Trigonal CaRhZn2 from first principles

This crystal was built from CaAgZn2 (R3m) by replacing Ag by Rh.

How was it computed?
Structure relaxed by r2SCAN in a DFT program. Relaxed separately: the hybrid HSE06.

Computing times, on virtual CPUs of a shared AMD EPYC server
Method | k-points | One run
r2SCAN | 9×9×9 | 51 s on 1 CPU
r2SCAN+SOC | 9×9×9 | 2.5 min on 2 CPUs
HSE06 | 7×7×7 | 64 s on 2 CPUs
PBEsol+DMFT (w2dynamics) | 12×12×12 | not given
One run is the wall time to compute the 4-atom cell from scratch, at fixed geometry with those k-points, plus any analysis of its bands, orbitals and charges, which differs between methods. DMFT's k-points and times are for primitive cells, which can have fewer atoms, and one run covers its bands and all the iterations of its loop.

The plasma energy is the unscreened one, from the bands' slopes on the Fermi surface, which was sampled on a fine grid of its own, and not on the k-mesh. It is not the plasmon's energy, which is shifted by transitions between bands. Among metals that have been measured, Drude fits to optical data mostly come within 10% of such values for simple and noble metals. They are up to about 40% lower for transition metals and their compounds, and lower still for strongly correlated ones. The mean over directions is a root mean square, and can be far from the value in any one direction: here the values in the basal plane and along c differ by a factor of up to 1.8. The resistivity is only the part that phonons cause in a perfect, ordered crystal, by the Boltzmann equation with harmonic phonons and no thermal expansion. In tests, half of 74 compounds measured 1.1 to 2 times r2SCAN's value, or 1.2 to 2.1 times PBEsol's, in part from their defects. A quarter measured more, carbides often several times as much, and a few about a third less than was computed. The mean over directions is the inverse of the mean conductivity, and is near a polycrystal's value. HSE06 tends to make a metal's bands too wide and its moments too large, so a GGA is often nearer to measurement.

Where are the atoms?
The crystal is trigonal (R3m). Its primitive cell in extended XYZ format, in Å:
4
Lattice="2.151 3.7257 0 -2.151 3.7257 0 0 -2.4838 5.0572" pbc="T T T"
Ca 0 0 0.112
Zn 0 2.484 2.296
Zn 0 0 3.056
Rh 0 4.968 2.28

What does the calculation predict?
Property | Method and value
Formation energy (eV/atom) | r2SCAN gives −0.395, HSE06 gives −0.420
Volume per atom (Å³) | r2SCAN gives 20.26, HSE06 gives 20.78
Resistivity from phonons at 300 K (mean over directions), in μΩ cm | r2SCAN gives 28.2
Drude plasma energy (mean over directions), in eV | r2SCAN gives 4.65

It has no band gap in r2SCAN. It has none in HSE06 either. Dynamical mean-field theory (PBEsol+DMFT in w2dynamics; U = 4.5 eV and J = 0.67 eV on Rh d) describes the paramagnet at 600 K. Such results depend on U and J. The paramagnet is a Fermi liquid. It has a mass enhancement of 1.0 and no large unscreened d moment.

What is known of its stability?
At 0 K, r2SCAN finds no imaginary vibration in a supercell of 256 atoms.